Computed properties of Ca2TeSe2 (I4/mmm)

Ca2TeSe2 was built from Ba2TeSe2 (I4/mmm) by replacing Ba by Ca.

We optimised the atoms and lattice with plane-wave HSE06 in VASP, keeping the symmetry. We then ran RPA@r2SCAN (VASP) on the result. For comparison we relaxed it with r2SCAN (VASP).

Computing times, on virtual CPUs of a shared Intel Xeon server
Method | k-points | One run
HSE06 (VASP) | 3×3×3 | 3.5 min on 1 CPU
r2SCAN (VASP) | 6×6×6 | 2.1 min on 1 CPU
PBE0 (VASP) | 3×3×3 | 2.4 min on 1 CPU
RPA@r2SCAN (VASP) | n/a | 48 min on 16 CPUs
One run is the wall time to compute the 5-atom cell from scratch, at fixed geometry with those k-points, plus any analysis of its bands, orbitals and charges, which differs between methods. Semilocal runs correct the energies, forces and stresses of HSE06 (VASP) for a coarse k-mesh, and a single run's time leaves them out. The RPA's time for a cell covers about twenty starts of its program, on the primitive cell and several k-meshes, which count as one run.

A machine-learned potential finds that this structure, once disturbed, distorts and gains at least 66 meV per atom. Spin-orbit coupling is left out of the properties listed below, though the crystal holds Te. The RPA's numerical error is about 5 meV per atom in a crystal with a clear gap and 15 in one without, or at times three times that, so it doesn't resolve smaller differences. Optical values are for the mean permittivity over polarisations, from direct transitions, broadened by 0.1 eV or more, and lack excitons, local fields and phonons. They have a k-mesh of their own (10×10×10), which can leave them a few per cent off. For HSE06 they come from its own bands, often on a coarser mesh. The onset of absorption is not the band gap. In tests on known crystals, it was typically 23% too low in PBEsol and 8% too low in r2SCAN, but 9% too high with the hybrid HSE06. The HSE06 k-mesh is coarse, which can put its gap about 0.1 eV off.

The crystal is tetragonal, I4/mmm (No. 139), with a = 4.118 Å, c = 16.405 Å. Its sites are Se 4e (0, 0, 0.1717); Te 2a (0, 0, 0); Ca 4e (0, 0, 0.3630).

Property | Method and value
Band gap (eV) | HSE06 gives 0.93, r2SCAN gives 0.50
Formation energy (eV/atom) | HSE06 gives −1.536, r2SCAN gives −1.614, RPA@r2SCAN gives −1.581
Volume per atom (Å³) | HSE06 gives 27.82, r2SCAN gives 27.82
Onset of strong absorption (10 per μm), in eV | HSE06 gives 2.42, r2SCAN gives 2.07

In HSE06 the gap is indirect. PBE0 typically makes a semiconductor's gap 0.5 eV too wide. The hybrid PBE0 in the program VASP disagrees on the band gap, giving 1.59 eV. Local-orbital LDA in the program SIESTA disagrees on the band gap, giving 0.00 eV. GLLB-SC in the program GPAW has no result, as it didn't converge within the allowed steps.

At 0 K, the machine-learned potential MACE-MPA-0 finds it unstable against strain.